Relaxed structures: Sc3AlO

In Sc3AlO, every O atom was replaced by C or N. Each began in the structure of Sc3AlO, and the atoms and the lattice relaxed within its symmetry.

Sc3AlO (Cmmm), relaxed in PBEsol (our DFT code):
{"group": "Cmmm", "cell": {"a": 6.115, "b": 12.722, "c": 4.256}, "sites": [["Al", "4j", 0, 0.3731, 0.5], ["O", "4i", 0, 0.1269, 0], ["Sc", "4e", 0.25, 0.25, 0], ["Sc", "4g", 0.2469, 0, 0], ["Sc", "4j", 0, 0.1309, 0.5]]}

Sc3AlO (Cmmm), relaxed in optB86b-vdW (VASP):
{"group": "Cmmm", "cell": {"a": 6.142, "b": 12.817, "c": 4.277}, "sites": [["Al", "4j", 0, 0.372, 0.5], ["O", "4i", 0, 0.1267, 0], ["Sc", "4e", 0.25, 0.25, 0], ["Sc", "4g", 0.2485, 0, 0], ["Sc", "4j", 0, 0.1303, 0.5]]}

Sc3AlO (Cmmm), relaxed in TM (VASP):
{"group": "Cmmm", "cell": {"a": 6.159, "b": 12.835, "c": 4.288}, "sites": [["Al", "4j", 0, 0.3725, 0.5], ["O", "4i", 0, 0.1265, 0], ["Sc", "4e", 0.25, 0.25, 0], ["Sc", "4g", 0.2497, 0.5, 0], ["Sc", "4j", 0, 0.1304, 0.5]]}

Sc3AlO (Cmmm), relaxed in r2SCAN+D3(BJ)-ATM (our DFT code):
{"group": "Cmmm", "cell": {"a": 6.145, "b": 12.794, "c": 4.264}, "sites": [["Al", "4j", 0, 0.3731, 0.5], ["O", "4i", 0, 0.1271, 0], ["Sc", "4e", 0.25, 0.25, 0], ["Sc", "4g", 0.2485, 0, 0], ["Sc", "4j", 0, 0.1308, 0.5]]}

Sc3AlO (Cmmm), relaxed in HSE06 (our DFT code):
{"group": "Cmmm", "cell": {"a": 6.171, "b": 12.909, "c": 4.26}, "sites": [["Al", "4j", 0, 0.3707, 0.5], ["O", "4i", 0, 0.1274, 0], ["Sc", "4e", 0.25, 0.25, 0], ["Sc", "4g", 0.2474, 0, 0], ["Sc", "4j", 0, 0.1293, 0.5]]}

Sc3AlO (Cmmm), relaxed in LDA (CP2K):
{"group": "Cmmm", "cell": {"a": 6.035, "b": 12.574, "c": 4.213}, "sites": [["Al", "4j", 0, 0.3731, 0.5], ["O", "4i", 0, 0.1267, 0], ["Sc", "4e", 0.25, 0.25, 0], ["Sc", "4g", 0.247, 0, 0], ["Sc", "4j", 0, 0.1317, 0.5]]}

Sc3AlC (Cmmm), relaxed in r2SCAN (our DFT code):
{"group": "Cmmm", "cell": {"a": 6.377, "b": 12.71, "c": 4.526}, "sites": [["Al", "4j", 0, 0.3832, 0.5], ["C", "4i", 0, 0.1289, 0], ["Sc", "4e", 0.25, 0.25, 0], ["Sc", "4g", 0.2442, 0, 0], ["Sc", "4j", 0, 0.1363, 0.5]]}

Sc3AlC (Cmmm), relaxed in PBEsol (our DFT code):
{"group": "Cmmm", "cell": {"a": 6.314, "b": 12.598, "c": 4.489}, "sites": [["Al", "4j", 0, 0.3818, 0.5], ["C", "4i", 0, 0.1277, 0], ["Sc", "4e", 0.25, 0.25, 0], ["Sc", "4g", 0.2463, 0, 0], ["Sc", "4j", 0, 0.1357, 0.5]]}

Sc3AlC (Cmmm), relaxed in optB86b-vdW (VASP):
{"group": "Cmmm", "cell": {"a": 6.34, "b": 12.658, "c": 4.51}, "sites": [["Al", "4j", 0, 0.3814, 0.5], ["C", "4i", 0, 0.1277, 0], ["Sc", "4e", 0.25, 0.25, 0], ["Sc", "4g", 0.247, 0, 0], ["Sc", "4j", 0, 0.1353, 0.5]]}

Sc3AlC (Cmmm), relaxed in HSE06 (our DFT code):
{"group": "Cmmm", "cell": {"a": 6.391, "b": 12.72, "c": 4.517}, "sites": [["Al", "4j", 0, 0.3832, 0.5], ["C", "4i", 0, 0.1304, 0], ["Sc", "4e", 0.25, 0.25, 0], ["Sc", "4g", 0.2415, 0, 0], ["Sc", "4j", 0, 0.1358, 0.5]]}

Sc3AlN (Cmmm), relaxed in PBEsol (our DFT code):
{"group": "Cmmm", "cell": {"a": 6.195, "b": 12.508, "c": 4.356}, "sites": [["Al", "4j", 0, 0.38, 0.5], ["N", "4i", 0, 0.1289, 0], ["Sc", "4e", 0.25, 0.25, 0], ["Sc", "4g", 0.2407, 0, 0], ["Sc", "4j", 0, 0.1339, 0.5]]}

Sc3AlN (Cmmm), relaxed in optB86b-vdW (VASP):
{"group": "Cmmm", "cell": {"a": 6.218, "b": 12.588, "c": 4.376}, "sites": [["Al", "4j", 0, 0.3792, 0.5], ["N", "4i", 0, 0.1287, 0], ["Sc", "4e", 0.25, 0.25, 0], ["Sc", "4g", 0.2419, 0, 0], ["Sc", "4j", 0, 0.1334, 0.5]]}

Sc3AlN (Cmmm), relaxed in TM (VASP):
{"group": "Cmmm", "cell": {"a": 6.224, "b": 12.612, "c": 4.384}, "sites": [["Al", "4j", 0, 0.3796, 0.5], ["N", "4i", 0, 0.1287, 0], ["Sc", "4e", 0.25, 0.25, 0], ["Sc", "4g", 0.2437, 0, 0], ["Sc", "4j", 0, 0.1336, 0.5]]}

Sc3AlN (Cmmm), relaxed in r2SCAN+D3(BJ)-ATM (our DFT code):
{"group": "Cmmm", "cell": {"a": 6.217, "b": 12.579, "c": 4.371}, "sites": [["Al", "4j", 0, 0.3804, 0.5], ["N", "4i", 0, 0.1292, 0], ["Sc", "4e", 0.25, 0.25, 0], ["Sc", "4g", 0.2413, 0, 0], ["Sc", "4j", 0, 0.1341, 0.5]]}

Sc3AlN (Cmmm), relaxed in HSE06 (our DFT code):
{"group": "Cmmm", "cell": {"a": 6.228, "b": 12.67, "c": 4.372}, "sites": [["Al", "4j", 0, 0.3786, 0.5], ["N", "4i", 0, 0.1296, 0], ["Sc", "4e", 0.25, 0.25, 0], ["Sc", "4g", 0.2399, 0, 0], ["Sc", "4j", 0, 0.1331, 0.5]]}

Sc3AlN (Cmmm), relaxed in LDA (CP2K):
{"group": "Cmmm", "cell": {"a": 6.128, "b": 12.369, "c": 4.313}, "sites": [["Al", "4j", 0, 0.38, 0.5], ["N", "4i", 0, 0.1286, 0], ["Sc", "4e", 0.25, 0.25, 0], ["Sc", "4g", 0.2416, 0, 0], ["Sc", "4j", 0, 0.1344, 0.5]]}

Sc3AlC (Cmmm), held on the lattice of Sc3AlO, relaxed in r2SCAN (our DFT code):
{"group": "Cmmm", "cell": {"a": 6.171, "b": 12.852, "c": 4.276}, "sites": [["Al", "4j", 0, 0.3801, 0.5], ["C", "4i", 0, 0.1273, 0], ["Sc", "4e", 0.25, 0.25, 0], ["Sc", "4g", 0.2488, 0, 0], ["Sc", "4j", 0, 0.1344, 0.5]]}

Sc3AlC (Cmmm), held on the lattice of Sc3AlO, relaxed in PBEsol (our DFT code):
{"group": "Cmmm", "cell": {"a": 6.115, "b": 12.723, "c": 4.255}, "sites": [["Al", "4j", 0, 0.3789, 0.5], ["C", "4i", 0, 0.126, 0], ["Sc", "4e", 0.25, 0.25, 0], ["Sc", "4g", 0.2492, 0.5, 0], ["Sc", "4j", 0, 0.1341, 0.5]]}

Sc3AlC (Cmmm), held on the lattice of Sc3AlO, relaxed in optB86b-vdW (VASP):
{"group": "Cmmm", "cell": {"a": 6.142, "b": 12.817, "c": 4.277}, "sites": [["Al", "4j", 0, 0.3782, 0.5], ["C", "4i", 0, 0.126, 0], ["Sc", "4e", 0.25, 0.25, 0], ["Sc", "4g", 0.2488, 0.5, 0], ["Sc", "4j", 0, 0.1337, 0.5]]}

Sc3AlC (Cmmm), held on the lattice of Sc3AlO, relaxed in HSE06 (our DFT code):
{"group": "Cmmm", "cell": {"a": 6.17, "b": 12.911, "c": 4.26}, "sites": [["Al", "4j", 0, 0.3799, 0.5], ["C", "4i", 0, 0.1289, 0], ["Sc", "4e", 0.25, 0.25, 0], ["Sc", "4g", 0.2463, 0, 0], ["Sc", "4j", 0, 0.1335, 0.5]]}
